Orthorhombic BeAg2GeSe4 from first principles

This crystal was derived from BeAg2GeSe4 (I-4) by rearranging the Ge and Ag atoms into a pattern of space group Aem2.

Structure relaxed by r2SCAN in the program VASP. Relaxed separately: PBEsol (VASP) and the machine-learned potential MACE-MPA-0.

Computing times, on virtual CPUs of a shared Intel Xeon server
Method | k-points | One run
r2SCAN (VASP) | 5×5×4 | not given
r2SCAN (GPAW) | 5×5×4 | 13 min on 8 CPUs
PBEsol (VASP) | 5×5×4 | not given
revTPSS (VASP) | 5×5×4 | not given
MS-PBEl (VASP) | 5×5×4 | not given
HSE12s (VASP) | 3×3×2 | not given
HSE06 (VASP) | 3×3×2 | not given
MACE-MPA-0 | n/a | under 1 s on 1 CPU
One run is the wall time to compute the 16-atom cell from scratch, at fixed geometry with those k-points, plus any analysis of its bands, orbitals and charges, which differs between methods.

The crystal is orthorhombic (Aem2). Its primitive cell in extended XYZ format, in Å:
16
Lattice="-2.9281 2.9281 5.4522 2.9281 -2.9281 5.4522 5.8582 5.8582 0" pbc="T T T"
Be 0.098 0.098 5.435
Be 2.831 2.831 10.887
Ge 2.929 0.001 8.034
Ge 0.001 2.929 8.034
Ag 5.858 2.93 2.846
Ag 5.757 5.757 0.036
Ag 3.03 3.03 5.488
Ag 2.93 5.858 2.846
Se 1.381 -1.229 6.724
Se 1.23 4.476 6.724
Se 1.534 1.534 9.478
Se 4.657 4.657 4.341
Se 4.476 1.23 6.724
Se -1.229 1.381 6.724
Se 1.395 1.395 4.026
Se 4.131 4.131 9.793

Be has 4 Se at 2.14 to 2.31 Å; Ag has 4 Se at 2.57 to 2.74 Å; Ge has 4 Se at 2.37 to 2.53 Å.

At 0 K, MACE-MPA-0 finds no imaginary vibration in a supercell of 64 atoms. In r2SCAN another ordering, of space group C2, lies 84 meV/atom lower.

Property | Method and value
Formation energy (eV/atom) | r2SCAN gives −0.331, PBEsol gives −0.247, MACE-MPA-0 gives −0.285
Volume per atom (Å³) | r2SCAN gives 23.38, PBEsol gives 22.75, MACE-MPA-0 gives 24.01
Bulk modulus (GPa) | MACE-MPA-0 gives 46

It has no band gap in r2SCAN.